SnGeC14 (P-42m)

SnGeC14 was built from SnGeSi14 (P-42m; itself made from GeSi7 by substitution) by replacing Si by C.

How was it computed?
PBE: plane-wave DFT (our DFT code), gave the structure
HSE06@PBE: hybrid DFT (GPAW), at the PBE geometry
r2SCAN+rVV10+SOC: meta-GGA DFT (our DFT code), at the PBE geometry

Computing times, on virtual CPUs of a shared Intel Xeon (Granite Rapids) server
Method | k-points | One run
PBE (our DFT code) | 6×6×3 | 36 s on 1 CPU
r2SCAN+rVV10+SOC (our DFT code) | 6×6×3 | 3.5 min on 1 CPU
HSE06@PBE (GPAW) | 4×4×2 | not given
One run is the wall time to compute the 16-atom cell from scratch, at fixed geometry with those k-points, plus any analysis of its bands, orbitals and charges, which differs between methods.

The formation energy's elemental references include diamond-cubic C.

Where are the atoms?
data_SnGeC14
_symmetry_space_group_name_H-M 'P-42m'
_symmetry_Int_Tables_number 111
_cell_length_a 3.941
_cell_length_b 3.941
_cell_length_c 7.9
_cell_angle_alpha 90
_cell_angle_beta 90
_cell_angle_gamma 90
loop_
_atom_site_label
_atom_site_fract_x
_atom_site_fract_y
_atom_site_fract_z
C1 0.2692 0.7308 0.1315
C2 0.5 0.5 0
C3 0 0.5 0.2442
C4 0.2821 0.2821 0.3549
C5 0.5 0.5 0.5
Ge1 0 0 0
Sn1 0 0 0.5

What is known of its stability?
At 0 K, PBE finds no imaginary vibration at the zone centre. In PBE it is unstable against its elements.

What does the calculation predict?
Property | Method and value
Band gap (eV) | PBE gives 1.78, HSE06@PBE gives 2.79, r2SCAN+rVV10+SOC gives 1.88
Formation energy (eV/atom) | PBE gives 1.018
Volume per atom (Å³) | PBE gives 7.67
Bulk modulus (GPa) | PBE gives 291
Harmonic-mean hole mass (m_e) | r2SCAN+rVV10+SOC gives 0.35

In PBE the gap is indirect; the valence edge is mainly C p; the conduction edge is mainly C p and C s. The tight-binding model GFN1-xTB disagrees on the bulk modulus, giving 371 GPa.